Computed properties of Mg6Si2SO (C2/m)

Mg6Si2SO was derived from Ca3SiO (Imma) by replacing Ca by Mg, then replacing 50% of the O by S in an ordered pattern.

Structure relaxed by r2SCAN in the program VASP. Also run on that structure: the hybrid HSE06 (VASP). Relaxed separately: PBEsol (VASP) and the machine-learned potential MACE-MPA-0.

Computing times, on virtual CPUs of a shared Intel Xeon server
Method | k-points | One run
r2SCAN (VASP) | 7×7×7 | not given
r2SCAN (GPAW) | 7×7×7 | 26 min on 8 CPUs
PBEsol (VASP) | 7×7×7 | not given
revTPSS (VASP) | 7×7×7 | not given
HSE06 (VASP) | 6×6×6 | not given
M06-SX (VASP) | 4×4×4 | not given
MACE-MPA-0 | n/a | under 1 s on 1 CPU
One run is the wall time to compute the 10-atom cell from scratch, at fixed geometry with those k-points, plus any analysis of its bands, orbitals and charges, which differs between methods. HSE06 (VASP) takes its exact exchange from every second k-point along each axis.

A machine-learned potential finds that this structure, once disturbed, distorts and gains at least 15 meV per atom. The formation energy's elemental references include the S8 molecule.

The crystal is monoclinic (C2/m). Its primitive cell in extended XYZ format, in Å:
10
Lattice="-3.0131 4.4967 3.0722 3.0131 -4.6913 3.3501 3.0131 4.6913 -3.3501" pbc="T T T"
S 0 0 0
O 0 4.594 -0.139
Si 0 2.17 3.215
Si 3.013 2.327 -0.142
Mg 0 2.438 0.612
Mg 3.013 2.059 2.46
Mg 1.449 5.192 1.271
Mg 1.564 -0.696 1.801
Mg 1.449 3.996 -1.549
Mg 1.564 0.501 4.621

Band gap (eV): r2SCAN gives 0.22, HSE06 gives 0.31, PBEsol gives 0.00
Formation energy (eV/atom): r2SCAN gives −0.789, PBEsol gives −0.726, MACE-MPA-0 gives −0.679
Volume per atom (Å³): r2SCAN gives 17.76, PBEsol gives 17.71, MACE-MPA-0 gives 18.72
Bulk modulus (GPa): MACE-MPA-0 gives 61

The r2SCAN gap is so narrow that the bands may be crossed or inverted.

At 0 K, MACE-MPA-0 finds it unstable, with imaginary vibration at the zone centre (down to 72i cm⁻¹).